Relaxed structures: PdCu4In

In PdCu4In, one Cu atom in 16 was replaced by Fe or Zn. All runs used one cell of 24 atoms, in which the atoms and the lattice relaxed.

PdCu4In (F-43m), relaxed in HISS:
{"group": "F-43m", "cell": {"a": 6.92}, "sites": [["Cu", "16e", 0.1252, 0.1252, 0.3748], ["In", "4d", 0.25, 0.25, 0.75], ["Pd", "4a", 0, 0, 0]]}

Fe substituting for Cu in PdCu4In (F-43m), 1 in 16, spin-polarized, relaxed in r2SCAN:
{"group": "R3m", "cell": {"a": 9.708, "c": 11.993}, "sites": [["Cu", "9b", 0.0011, 0.5006, 0.3742], ["Cu", "9b", 0.0832, 0.1663, 0.5437], ["Cu", "9b", 0.1664, 0.0832, 0.2059], ["Cu", "18c", 0.0836, 0.4164, 0.5414], ["Fe", "3a", 0, 0, 0.3743], ["In", "3a", 0, 0, 0.7512], ["In", "9b", 0.0037, 0.5019, 0.7504], ["Pd", "3a", 0, 0, 0.9989], ["Pd", "9b", 0.0113, 0.5057, 0.0015]]}

Fe substituting for Cu in PdCu4In (F-43m), 1 in 16, spin-polarized, relaxed in PBEsol:
{"group": "R3m", "cell": {"a": 9.659, "c": 11.896}, "sites": [["Cu", "9b", 0.0011, 0.5006, 0.3744], ["Cu", "9b", 0.0833, 0.1666, 0.5423], ["Cu", "9b", 0.1664, 0.0832, 0.2072], ["Cu", "18c", 0.0839, 0.4166, 0.5416], ["Fe", "3a", 0, 0, 0.3745], ["In", "3a", 0, 0, 0.7507], ["In", "9b", 0.0023, 0.5012, 0.7503], ["Pd", "3a", 0, 0, 0.0006], ["Pd", "9b", 0.0094, 0.5047, 0.0008]]}

Fe substituting for Cu in PdCu4In (F-43m), 1 in 16, spin-polarized, relaxed in HSE06:
{"group": "R3m", "cell": {"a": 9.803, "c": 12.141}, "sites": [["Cu", "9b", 0.0016, 0.5008, 0.374], ["Cu", "9b", 0.083, 0.1661, 0.5449], ["Cu", "9b", 0.1667, 0.0833, 0.2042], ["Cu", "18c", 0.0832, 0.4159, 0.5413], ["Fe", "3a", 0, 0, 0.3734], ["In", "3a", 0, 0, 0.7522], ["In", "9b", 0.0056, 0.5028, 0.7509], ["Pd", "3a", 0, 0, 0.9968], ["Pd", "9b", 0.0148, 0.5074, 0.0027]]}

Fe substituting for Cu in PdCu4In (F-43m), 1 in 16, spin-polarized, relaxed in HISS:
{"group": "R3m", "cell": {"a": 9.784, "c": 12.139}, "sites": [["Cu", "9b", 0.0016, 0.5008, 0.3741], ["Cu", "9b", 0.0831, 0.1662, 0.5453], ["Cu", "9b", 0.1669, 0.0835, 0.2039], ["Cu", "18c", 0.0831, 0.4159, 0.5412], ["Fe", "3a", 0, 0, 0.3732], ["In", "3a", 0, 0, 0.7523], ["In", "9b", 0.0064, 0.5032, 0.751], ["Pd", "3a", 0, 0, 0.9965], ["Pd", "9b", 0.0133, 0.5066, 0.0026]]}

Zn substituting for Cu in PdCu4In (F-43m), 1 in 16, relaxed in r2SCAN:
{"group": "R3m", "cell": {"a": 9.749, "c": 11.897}, "sites": [["Cu", "9b", 0.0012, 0.5006, 0.3745], ["Cu", "9b", 0.0835, 0.167, 0.5413], ["Cu", "9b", 0.167, 0.0835, 0.2086], ["Cu", "18c", 0.0833, 0.4161, 0.5417], ["In", "3a", 0, 0, 0.7498], ["In", "9b", 0.0071, 0.5035, 0.751], ["Pd", "3a", 0, 0, 0.9977], ["Pd", "9b", 0.167, 0.3341, 0.3341], ["Zn", "3a", 0, 0, 0.3738]]}

Zn substituting for Cu in PdCu4In (F-43m), 1 in 16, relaxed in PBEsol:
{"group": "R3m", "cell": {"a": 9.702, "c": 11.836}, "sites": [["Cu", "9b", 0.0011, 0.5006, 0.3745], ["Cu", "9b", 0.0835, 0.167, 0.5413], ["Cu", "9b", 0.167, 0.0835, 0.2086], ["Cu", "18c", 0.0834, 0.4161, 0.5417], ["In", "3a", 0, 0, 0.7498], ["In", "9b", 0.0071, 0.5035, 0.751], ["Pd", "3a", 0, 0, 0.9978], ["Pd", "9b", 0.1669, 0.3338, 0.3341], ["Zn", "3a", 0, 0, 0.3738]]}

Zn substituting for Cu in PdCu4In (F-43m), 1 in 16, relaxed in HSE06:
{"group": "R3m", "cell": {"a": 9.84, "c": 12.023}, "sites": [["Cu", "9b", 0.0008, 0.5004, 0.3746], ["Cu", "9b", 0.0833, 0.1666, 0.5413], ["Cu", "9b", 0.1668, 0.0834, 0.2088], ["Cu", "18c", 0.083, 0.4159, 0.5416], ["In", "3a", 0, 0, 0.7494], ["In", "9b", 0.008, 0.504, 0.7512], ["Pd", "3a", 0, 0, 0.996], ["Pd", "9b", 0.1673, 0.3346, 0.3345], ["Zn", "3a", 0, 0, 0.3738]]}

Zn substituting for Cu in PdCu4In (F-43m), 1 in 16, relaxed in HISS:
{"group": "R3m", "cell": {"a": 9.816, "c": 12.002}, "sites": [["Cu", "9b", 0.0007, 0.5003, 0.3747], ["Cu", "9b", 0.0832, 0.1665, 0.5412], ["Cu", "9b", 0.1666, 0.0833, 0.209], ["Cu", "18c", 0.0829, 0.4159, 0.5416], ["In", "3a", 0, 0, 0.7492], ["In", "9b", 0.0078, 0.5039, 0.7512], ["Pd", "3a", 0, 0, 0.996], ["Pd", "9b", 0.1673, 0.3346, 0.3345], ["Zn", "3a", 0, 0, 0.3738]]}
